Computed properties of CsRbAg2Te2 (P-3m1)

CsRbAg2Te2 was derived from CsKAg2Te2 (P-3m1) by replacing K by Rb.

Method
HSE06: hybrid DFT (VASP), gave the structure
r2SCAN: meta-GGA DFT (VASP), relaxed for itself
SevenNet-0+D3(BJ): machine-learned potential, relaxed for itself

Computing times, on virtual CPUs of a shared Intel Xeon server
Method | k-points | One run
HSE06 (VASP) | 5×5×2 | 6 min on 8 CPUs
r2SCAN (VASP) | 6×6×2 | 2.2 min on 1 CPU
MS-PBEl (VASP) | 6×6×2 | 2 min on 1 CPU
r2SCAN+D3(BJ) (VASP) | 6×6×2 | 3.6 min on 1 CPU
DD-r2SCANH (VASP) | 3×3×1 | 84 s on 1 CPU
SevenNet-0+D3(BJ) | n/a | under 1 s on 1 CPU
One run is the wall time to compute the 6-atom cell from scratch, at fixed geometry with those k-points, plus any analysis of its bands, orbitals and charges, which differs between methods. One run of DD-r2SCANH (VASP) leaves out the run for its permittivity. Semilocal runs correct the energies, forces and stresses of HSE06 (VASP) for a coarse k-mesh, and a single run's time leaves them out.

Spin-orbit coupling is left out of the properties listed below, though the crystal holds Te. The HSE06 k-mesh is coarse, which can put its gap about 0.05 eV off.

Properties
Property | HSE06 | r2SCAN | SevenNet-0+D3(BJ)
Band gap (eV) | 1.33 | 0.92 | n/a
Formation energy (eV/atom) | −0.782 | −0.783 | −0.636
Volume per atom (Å³) | 36.69 | 36.16 | 34.77
Bulk modulus (GPa) | n/a | n/a | 21
Harmonic-mean electron mass (m_e) | n/a | 0.111 | n/a
Harmonic-mean hole mass (m_e) | n/a | 0.19 | n/a

In HSE06 the gap is direct; the valence edge is mainly Te p and Ag d; the conduction edge is mainly Ag s and Te s. LDA in the program Quantum ESPRESSO disagrees on the band gap, giving 0.28 eV. All-electron PBEsol in the program FLEUR disagrees on the band gap, giving 0.39 eV.

Stability
At 0 K, PBEsol in the program VASP finds no imaginary vibration at the zone centre.

Structure
The crystal is trigonal (P-3m1). Its primitive cell in JSON:
{"lattice_angstrom": [[4.8397, 0.0, 0.0], [-2.4199, 4.1913, 0.0], [0.0, 0.0, 10.8528]], "species": ["Rb", "Ag", "Ag", "Te", "Te", "Cs"], "fractional": [[0.0, 0.0, 0.5], [0.3333, 0.6667, 0.2608], [0.6667, 0.3333, 0.7392], [0.3333, 0.6667, 0.7405], [0.6667, 0.3333, 0.2595], [0.0, 0.0, 0.0]]}